Relaxed structures: Mo3SnS8

In Mo3SnS8, every S atom was replaced by Se or Te. Each began in the structure of Mo3SnS8, and the atoms and the lattice relaxed within its symmetry.

Mo3SnS8 (P-6m2), relaxed in r2SCAN+rVV10 (VASP):
{"group": "P-6m2", "cell": {"a": 3.279, "c": 24.627}, "sites": [["Mo", "1a", 0, 0, 0], ["Mo", "2h", "1/3", "2/3", 0.2486], ["S", "2g", 0, 0, 0.1867], ["S", "2g", 0, 0, 0.3105], ["S", "2h", "1/3", "2/3", 0.0619], ["S", "2h", "1/3", "2/3", 0.4332], ["Sn", "1b", 0, 0, 0.5]]}

Mo3SnSe8 (P-6m2), relaxed in rev-vdW-DF2 (VASP):
{"group": "P-6m2", "cell": {"a": 3.361, "c": 26.588}, "sites": [["Mo", "1a", 0, 0, 0], ["Mo", "2h", "1/3", "2/3", 0.2425], ["Se", "2g", 0, 0, 0.1802], ["Se", "2g", 0, 0, 0.3048], ["Se", "2h", "1/3", "2/3", 0.0623], ["Se", "2h", "1/3", "2/3", 0.4242], ["Sn", "1b", 0, 0, 0.5]]}

Mo3SnTe8 (P-6m2), unstable to distortion according to a learned potential, relaxed in rev-vdW-DF2 (VASP):
{"group": "P-6m2", "cell": {"a": 3.549, "c": 29.076}, "sites": [["Mo", "1a", 0, 0, 0], ["Mo", "2h", "1/3", "2/3", 0.241], ["Sn", "1b", 0, 0, 0.5], ["Te", "2g", 0, 0, 0.1787], ["Te", "2g", 0, 0, 0.3032], ["Te", "2h", "1/3", "2/3", 0.0622], ["Te", "2h", "1/3", "2/3", 0.4176]]}

Mo3SnSe8 (P-6m2), held on the lattice of Mo3SnS8, relaxed in r2SCAN+rVV10 (VASP):
{"group": "P-6m2", "cell": {"a": 3.279, "c": 24.624}, "sites": [["Mo", "1a", 0, 0, 0], ["Mo", "2h", "1/3", "2/3", 0.2455], ["Se", "2g", 0, 0, 0.1786], ["Se", "2g", 0, 0, 0.3124], ["Se", "2h", "1/3", "2/3", 0.0669], ["Se", "2h", "1/3", "2/3", 0.4237], ["Sn", "1b", 0, 0, 0.5]]}

Mo3SnSe8 (P-6m2), held on the lattice of Mo3SnS8, relaxed in rev-vdW-DF2 (VASP):
{"group": "P-6m2", "cell": {"a": 3.276, "c": 24.41}, "sites": [["Mo", "1a", 0, 0, 0], ["Mo", "2h", "1/3", "2/3", 0.2427], ["Se", "2g", 0, 0, 0.1749], ["Se", "2g", 0, 0, 0.3106], ["Se", "2h", "1/3", "2/3", 0.0679], ["Se", "2h", "1/3", "2/3", 0.4179], ["Sn", "1b", 0, 0, 0.5]]}
